Computed properties of PtCo3Ga4 (R3)

PtCo3Ga4 was derived from PtPd3Ga4 (R3) by replacing Pd by Co.

VASP relaxed the cell in r2SCAN, with PBE PAW potentials (Co, Ga_d, Pt), a 450 eV cutoff, Gaussian smearing of 0.1 eV. That geometry also served for PBEsol+SOC (VASP). A copy was also relaxed with PBEsol (VASP) and the machine-learned potential SevenNet-l3i5.

Computing times, on virtual CPUs of a shared Intel Xeon server
Method | k-points | One run
r2SCAN (VASP) | 7×7×7 | not given
r2SCAN (GPAW) | 7×7×7 | 4.6 min on 8 CPUs
PBEsol (VASP) | 7×7×7 | not given
PBEsol+SOC (VASP) | 7×7×7 | not given
LAK (VASP) | 7×7×7 | not given
SevenNet-l3i5 | n/a | under 1 s on 1 CPU
PBEsol+DMFT (w2dynamics) | 8×8×8 | not given
One run is the wall time to compute the 8-atom cell from scratch, at fixed geometry with those k-points, plus any analysis of its bands, orbitals and charges, which differs between methods. DMFT's k-points and times are for primitive cells, which can have fewer atoms, and one run covers its bands and all the iterations of its loop.

r2SCAN tends to overstate a metal's moments. The density of states is a broadened average over interpolated bands, and can be 20% or more from the value at the Fermi level itself. The spins were started parallel, and another order may lie lower.

The crystal is trigonal (R3). Its primitive cell in POSCAR format:
PtCo3Ga4
1.0
3.3301 1.9226 2.7167
-3.3301 1.9226 2.7167
0 -3.8453 2.7167
Ga Co Pt
4 3 1
Direct
0.21 0.21 0.21
0.543 0.7441 0.0354
0.0354 0.543 0.7441
0.7441 0.0354 0.543
0.0203 0.7339 0.2426
0.2426 0.0203 0.7339
0.7339 0.2426 0.0203
0.5167 0.5167 0.5167

Property | r2SCAN | PBEsol | PBEsol+SOC | SevenNet-l3i5
Formation energy (eV/atom) | −0.286 | −0.345 | n/a | −0.364
Spin moment per atom (μB) | 0.37 | 0.14 | 0.23 | n/a
Volume per atom (Å³) | 13.05 | 12.72 | n/a | 13.24
Bulk modulus (GPa) | n/a | n/a | n/a | 153
Density of states at E_F (states/eV per atom) | 0.60 | 0.80 | 0.80 | n/a

It has no band gap in r2SCAN, and the states at the Fermi level are mainly Co d. Dynamical mean-field theory (PBEsol+DMFT in w2dynamics; U = 7.3 eV and J = 0.88 eV on Co d) describes the paramagnet at 600 K. Such results depend on U and J. The paramagnet is a Fermi liquid. It has a mass enhancement of 1.7 and no large unscreened d moment.

At 0 K, SevenNet-l3i5 finds no imaginary vibration in a supercell of 64 atoms.